Orthorhombic K5H4I from first principles

This crystal was built from Rb5H4Cl (Immm) by replacing Rb by K, then replacing Cl by I.

The geometry is from r2SCAN (our DFT code, 500 eV cutoff) under symmetry constraints. Single-point runs followed with the hybrid HSE06 (our DFT code). Values from PBEsol (our DFT code) and the machine-learned potential PET-MAD-S 1.6+D3(BJ) follow a separate relaxation.

Computing times, on virtual CPUs of a shared AMD EPYC server
Method | k-points | One run
r2SCAN (our DFT code) | 7×7×7 | 66 s on 1 CPU
PBEsol (our DFT code) | 7×7×7 | 42 s on 1 CPU
LAK (VASP) | 7×7×7 | not given
HLE17 (VASP) | 7×7×7 | not given
HSE06 (our DFT code) | 4×4×4 | 37 s on 2 CPUs
r2SCANh (our DFT code) | 4×4×4 | 62 s on 2 CPUs
PET-MAD-S 1.6+D3(BJ) | n/a | under 1 s on 1 CPU
One run is the wall time to compute the 10-atom cell from scratch, at fixed geometry with those k-points, plus any analysis of its bands, orbitals and charges, which differs between methods.

A machine-learned potential finds that this structure, once disturbed, distorts and gains at least 43 meV per atom. Spin-orbit coupling is left out of the properties listed below, though the crystal holds I. The formation energy's elemental references include the I2 molecule.

Orthorhombic, Immm (No. 71), with a = 4.191 Å, b = 6.436 Å, c = 21.243 Å
H 4j (1/2, 0, 0.1080), 4j (0, 1/2, 0.2097)
I 2d (0, 1/2, 0)
K 2a (0, 0, 0), 4i (0, 0, 0.1959), 4i (0, 0, 0.3743)

At 0 K, r2SCAN finds it unstable, with imaginary vibration at the zone centre (down to 49i cm⁻¹).

Band gap (eV): r2SCAN gives 3.90, HSE06 gives 4.45, PBEsol gives 3.34
Formation energy (eV/atom): r2SCAN gives −0.530, PBEsol gives −0.439, PET-MAD-S 1.6+D3(BJ) gives −0.564
Volume per atom (Å³): r2SCAN gives 28.65, PBEsol gives 27.68, PET-MAD-S 1.6+D3(BJ) gives 27.71
Mean electronic permittivity: r2SCAN gives 2.62, PBEsol gives 2.89
Highest TO phonon at Γ (cm⁻¹): r2SCAN gives 706, PBEsol gives 690, PET-MAD-S 1.6+D3(BJ) gives 712

In r2SCAN the gap is direct; the valence edge is mainly H s.